Relaxed structures: VSiC2

In VSiC2, one V atom in 7 was replaced by Sc, Fe or In. All runs used one cell of 28 atoms, in which the atoms and the lattice relaxed.

Sc substituting for V in VSiC2 (R3m), 1 in 7, relaxed in PBEsol (GPAW):
{"group": "R3", "cell": {"a": 8.248, "c": 15.858}, "sites": [["C", "3a", 0, 0, 0.346], ["C", "3a", 0, 0, 0.8655], ["C", "9b", 0.0505, 0.8101, 0.0214], ["C", "9b", 0.0526, 0.7841, 0.5293], ["C", "9b", 0.1285, 0.4258, 0.8594], ["C", "9b", 0.1444, 0.4296, 0.3522], ["Sc", "3a", 0, 0, 0.4828], ["Si", "3a", 0, 0, 0.9872], ["Si", "9b", 0.0484, 0.8072, 0.6507], ["Si", "9b", 0.1413, 0.4294, 0.9822], ["V", "9b", 0.0356, 0.8077, 0.1474], ["V", "9b", 0.1502, 0.4366, 0.4802]]}

Fe substituting for V in VSiC2 (R3m), 1 in 7, spin-polarized, relaxed in PBEsol (GPAW):
{"group": "R3", "cell": {"a": 8.149, "c": 15.786}, "sites": [["C", "3a", 0, 0, 0.0755], ["C", "3a", 0, 0, 0.5675], ["C", "9b", 0.0472, 0.2381, 0.234], ["C", "9b", 0.0477, 0.238, 0.7414], ["C", "9b", 0.1427, 0.7145, 0.075], ["C", "9b", 0.1448, 0.714, 0.5673], ["Fe", "3a", 0, 0, 0.9489], ["Si", "3a", 0, 0, 0.4449], ["Si", "9b", 0.0469, 0.2367, 0.1111], ["Si", "9b", 0.1431, 0.7141, 0.4455], ["V", "9b", 0.0495, 0.2402, 0.6149], ["V", "9b", 0.1416, 0.7161, 0.9486]]}

In substituting for V in VSiC2 (R3m), 1 in 7, relaxed in PBEsol (GPAW):
{"group": "R3", "cell": {"a": 8.225, "c": 15.987}, "sites": [["C", "3a", 0, 0, 0.0876], ["C", "3a", 0, 0, 0.5618], ["C", "9b", 0.0381, 0.2432, 0.2361], ["C", "9b", 0.0481, 0.2378, 0.7423], ["C", "9b", 0.1182, 0.7171, 0.5627], ["C", "9b", 0.144, 0.7184, 0.0732], ["In", "3a", 0, 0, 0.9527], ["Si", "3a", 0, 0, 0.4403], ["Si", "9b", 0.0453, 0.2396, 0.1155], ["Si", "9b", 0.1407, 0.7149, 0.4433], ["V", "9b", 0.0496, 0.2301, 0.6149], ["V", "9b", 0.1416, 0.7028, 0.948]]}
